Relaxed structures: ZnTe

Films of ZnTe with (110) faces were cut to different thicknesses. Each has the bulk's composition, and bare surfaces. The in-plane lattice was held at the bulk's, and all atoms relaxed.

The (110) surface of ZnTe (F-43m), 13.0 Å film, relaxed in PBEsol:
12
Lattice="6.066 0 0 0 4.2893 0 0 0 23.8084" pbc="T T F"
Te 4.508 0 6.339
Zn 5.71 2.145 7.098
Zn 3.154 0 8.572
Te 1.627 2.145 8.738
Te 4.628 0 10.783
Zn 0.088 2.145 10.886
Zn 3.121 0 12.923
Te 1.595 2.145 13.025
Te 4.66 0 15.07
Zn 0.121 2.145 15.236
Zn 2.677 0 16.711
Te 1.475 2.145 17.469

The (110) surface of ZnTe (F-43m), 17.3 Å film, relaxed in PBEsol:
16
Lattice="6.066 0 0 0 4.2893 0 0 0 28.1317" pbc="T T F"
Te 4.484 0 6.361
Zn 5.689 2.145 7.111
Zn 3.136 0 8.599
Te 1.607 2.145 8.748
Te 4.605 0 10.813
Zn 0.064 2.145 10.888
Zn 3.098 0 12.962
Te 1.581 2.145 13.02
Te 4.614 0 15.112
Zn 0.065 2.145 15.17
Zn 3.097 0 17.244
Te 1.572 2.145 17.319
Te 4.64 0 19.384
Zn 0.103 2.145 19.533
Zn 2.656 0 21.021
Te 1.451 2.145 21.771
